Relaxed structures: Cr3AlO4Cl4

Sheets with different numbers of (001) layers were taken from layered Cr3AlO4Cl4, stacked as in the bulk. Indices refer to the conventional cell of the ordered crystal (Amm2). Each sheet stands free in vacuum, and its atoms and in-plane lattice relaxed.

A sheet of Cr3AlO4Cl4 (Amm2), 1 layer, spin-polarized, relaxed in rev-vdW-DF2 (VASP):
12
Lattice="3.8126 0 0 0 6.3441 0 0 0 18.0556" pbc="T T F"
Cl 1.906 1.614 6.495
Cl 1.906 4.73 6.495
Cr 1.906 0 8.144
Al 1.906 3.172 8.218
O 0 0 8.602
O 0 3.172 8.582
O 1.906 1.625 9.396
O 1.906 4.719 9.396
Cr 0 1.588 9.864
Cr 0 4.756 9.864
Cl 0 0 11.555
Cl 0 3.172 11.562

A sheet of Cr3AlO4Cl4 (Amm2), 2 layers, spin-polarized, relaxed in rev-vdW-DF2 (VASP):
24
Lattice="3.8123 0 0 0 6.3469 0 0 0 25.769" pbc="T T F"
Cl 1.906 1.614 6.467
Cl 1.906 4.733 6.467
Cr 1.906 0 8.117
Al 1.906 3.173 8.189
O 0 0 8.573
O 0 3.173 8.553
O 1.906 1.626 9.369
O 1.906 4.721 9.369
Cr 0 1.589 9.835
Cr 0 4.758 9.835
Cl 0 0 11.524
Cl 0 3.173 11.531
Cl 1.906 1.559 14.238
Cl 1.906 4.788 14.238
Cr 1.906 3.173 15.887
Al 1.906 0 15.961
O 0 0 16.324
O 0 3.173 16.344
O 1.906 1.547 17.139
O 1.906 4.8 17.139
Cr 0 1.585 17.606
Cr 0 4.762 17.606
Cl 0 0 19.303
Cl 0 3.173 19.296
